Relaxed structures: Ti6MoCo5

Films of Ti6MoCo5 with (001) faces were cut to different thicknesses. Each has the bulk's composition, and bare surfaces. Indices refer to the conventional cell of the ordered crystal (Immm). On the cubic axes of the simpler crystal in which Co and Mo aren't told apart, (001) is of the type {110}. The in-plane lattice was held at the bulk's, and all atoms relaxed.

The (001) surface of Ti6MoCo5 (Immm), 6.3 Å film, spin-polarized, relaxed in PBEsol:
12
Lattice="5.9612 0 0 0 4.1899 0 0 0 17.2479" pbc="T T F"
Ti 1.473 0 6.492
Ti 4.488 0 6.492
Co 0 2.095 6.731
Co 2.981 2.095 6.684
Co 0 0 8.624
Mo 2.981 0 8.624
Ti 1.452 2.095 8.624
Ti 4.51 2.095 8.624
Co 0 2.095 10.517
Co 2.981 2.095 10.564
Ti 1.473 0 10.756
Ti 4.488 0 10.756

The (001) surface of Ti6MoCo5 (Immm), 6.3 Å film, spin-polarized, relaxed in r2SCAN (doubtful):
12
Lattice="6.0188 0 0 0 4.2637 0 0 0 17.2479" pbc="T T F"
Ti 1.49 0 6.468
Ti 4.529 0 6.468
Co 3.009 2.132 6.64
Co 0 2.132 6.67
Co 0 0 8.624
Mo 3.009 0 8.624
Ti 1.471 2.132 8.624
Ti 4.548 2.132 8.624
Co 0 2.132 10.578
Co 3.009 2.132 10.608
Ti 1.49 0 10.78
Ti 4.529 0 10.78

The (001) surface of Ti6MoCo5 (Immm), 12.6 Å film, spin-polarized, relaxed in PBEsol:
24
Lattice="5.9612 0 0 0 4.1899 0 0 0 23.5278" pbc="T T F"
Ti 1.491 0 6.474
Ti 4.47 0 6.474
Co 2.981 2.095 6.704
Co 0 2.095 6.76
Co 0 0 8.642
Mo 2.981 0 8.643
Ti 1.457 2.095 8.604
Ti 4.504 2.095 8.604
Ti 1.48 0 10.736
Ti 4.481 0 10.736
Co 0 2.095 10.76
Co 2.981 2.095 10.788
Co 0 0 12.74
Co 2.981 0 12.768
Ti 1.5 2.095 12.792
Ti 4.461 2.095 12.792
Ti 1.523 0 14.924
Ti 4.438 0 14.924
Mo 0 2.095 14.884
Co 2.981 2.095 14.886
Co 0 0 16.824
Co 2.981 0 16.767
Ti 1.49 2.095 17.053
Ti 4.471 2.095 17.053

The (001) surface of Ti6MoCo5 (Immm), 12.6 Å film, spin-polarized, relaxed in r2SCAN (doubtful):
24
Lattice="6.0188 0 0 0 4.2637 0 0 0 23.5278" pbc="T T F"
Ti 1.498 0 6.4
Ti 4.521 0 6.4
Co 0 2.132 6.64
Co 3.009 2.132 6.592
Co 0 0 8.572
Mo 3.009 0 8.573
Ti 1.482 2.132 8.553
Ti 4.537 2.132 8.553
Ti 1.497 0 10.715
Ti 4.522 0 10.715
Co 0 2.132 10.727
Co 3.009 2.132 10.742
Co 0 0 12.786
Co 3.009 0 12.801
Ti 1.513 2.132 12.813
Ti 4.506 2.132 12.813
Ti 1.528 0 14.975
Ti 4.491 0 14.975
Mo 0 2.132 14.955
Co 3.009 2.132 14.956
Co 0 0 16.936
Co 3.009 0 16.888
Ti 1.511 2.132 17.128
Ti 4.508 2.132 17.128

The (001) surface of Ti6MoCo5 (Immm), 18.8 Å film, spin-polarized, relaxed in PBEsol:
36
Lattice="5.9612 0 0 0 4.1899 0 0 0 29.8077" pbc="T T F"
Ti 1.491 0 6.484
Ti 4.47 0 6.484
Co 2.981 2.095 6.709
Co 0 2.095 6.767
Co 0 0 8.642
Mo 2.981 0 8.645
Ti 1.458 2.095 8.613
Ti 4.503 2.095 8.613
Ti 1.481 0 10.744
Ti 4.48 0 10.744
Co 0 2.095 10.767
Co 2.981 2.095 10.782
Co 0 0 12.774
Co 2.981 0 12.781
Ti 1.506 2.095 12.793
Ti 4.455 2.095 12.793
Ti 1.52 0 14.904
Ti 4.442 0 14.904
Mo 0 2.095 14.904
Co 2.981 2.095 14.904
Co 0 0 17.034
Co 2.981 0 17.027
Ti 1.506 2.095 17.015
Ti 4.455 2.095 17.015
Co 0 2.095 19.041
Co 2.981 2.095 19.026
Ti 1.481 0 19.064
Ti 4.48 0 19.064
Co 0 0 21.166
Mo 2.981 0 21.163
Ti 1.458 2.095 21.195
Ti 4.503 2.095 21.195
Co 0 2.095 23.041
Co 2.981 2.095 23.098
Ti 1.491 0 23.324
Ti 4.47 0 23.324

The (001) surface of Ti6MoCo5 (Immm), 18.8 Å film, spin-polarized, relaxed in r2SCAN (doubtful):
36
Lattice="6.0188 0 0 0 4.2637 0 0 0 29.8077" pbc="T T F"
Ti 1.496 0 6.346
Ti 4.522 0 6.346
Co 3.009 2.132 6.529
Co 0 2.132 6.583
Co 0 0 8.512
Mo 3.009 0 8.513
Ti 1.482 2.132 8.496
Ti 4.536 2.132 8.496
Ti 1.497 0 10.657
Ti 4.522 0 10.657
Co 0 2.132 10.668
Co 3.009 2.132 10.685
Co 0 0 12.746
Co 3.009 0 12.749
Ti 1.513 2.132 12.755
Ti 4.506 2.132 12.755
Ti 1.525 0 14.904
Ti 4.493 0 14.904
Mo 0 2.132 14.904
Co 3.009 2.132 14.904
Co 0 0 17.061
Co 3.009 0 17.059
Ti 1.513 2.132 17.052
Ti 4.506 2.132 17.052
Co 0 2.132 19.14
Co 3.009 2.132 19.123
Ti 1.497 0 19.151
Ti 4.522 0 19.151
Co 0 0 21.296
Mo 3.009 0 21.294
Ti 1.482 2.132 21.311
Ti 4.536 2.132 21.311
Co 0 2.132 23.225
Co 3.009 2.132 23.278
Ti 1.496 0 23.462
Ti 4.522 0 23.462
